Monoclinic CuAgC8N6 from first principles

This crystal was derived from AgC4N3 (Ima2) by replacing 50% of the Ag by Cu in an ordered pattern.

How was it computed?
Structure relaxed by HSE06+D3 in the program VASP. Relaxed separately: r2SCAN+D3(BJ) (VASP) and the machine-learned potential SevenNet-0+D3(BJ).

Computing times, on virtual CPUs of a shared Intel Xeon server
Method | k-points | One run
HSE06+D3 (VASP) | 3×3×3 | 6.9 min on 16 CPUs
r2SCAN+D3(BJ) (VASP) | 5×5×5 | 4.1 min on 8 CPUs
SevenNet-0+D3(BJ) | n/a | under 1 s on 1 CPU
One run is the wall time to compute the 16-atom cell from scratch, at fixed geometry with those k-points, plus any analysis of its bands, orbitals and charges, which differs between methods. Semilocal runs correct the energies, forces and stresses of HSE06+D3 (VASP) for a coarse k-mesh, and a single run's time leaves them out.

The formation energy's elemental references include diamond-cubic C. HSE06+D3 (VASP): In tests on layered crystals, this functional mostly had a layer's own lattice within 1%, but put the layers 2 to 3% too far apart. The HSE06+D3 k-mesh is coarse, which can put its gap about 0.05 eV off.

What does the calculation predict?
Method | Band gap (eV) | Formation energy (eV/atom) | Volume per atom (Å³) | Bulk modulus (GPa)
HSE06+D3 | 4.33 | n/a | 15.37 | n/a
r2SCAN+D3(BJ) | 2.98 | 0.404 | 14.14 | n/a
SevenNet-0+D3(BJ) | n/a | 0.389 | 14.22 | 27

In HSE06+D3 the conduction edge is mainly C p and N p. TASK in the program GPAW has no result, as it didn't converge within the allowed steps. LMBJ in the program VASP has no result, as it failed a test of convergence.

What is known of its stability?
At 0 K, SevenNet-0+D3(BJ) finds no imaginary vibration in a supercell of 64 atoms. In r2SCAN+D3(BJ) it is unstable against its elements.

Where are the atoms?
The crystal is monoclinic (Cm). Its primitive cell in fractional coordinates:
a, b, c = 7.313, 7.091, 7.091 Å; α, β, γ = 112.88°, 86.4°, 130.96°
C 0.492 0.6889 0.3031
C 0.3642 0.1522 0.712
C 0.7551 0.8857 0.3694
C 0.4846 0.3493 0.6354
C 0.8825 0.1431 0.5501
C 0.556 0.3019 0.448
C 0.8825 0.8324 0.2394
C 0.556 0.608 0.7541
N 0.2667 0.9897 0.777
N 0.2744 0.5287 0.2458
N 0.98 0.7801 0.125
N 0.6172 0.8242 0.8511
N 0.98 0.355 0.6999
N 0.6172 0.2661 0.293
Cu 0.1001 0.7194 0.8808
Ag 0.8788 0.2628 0.116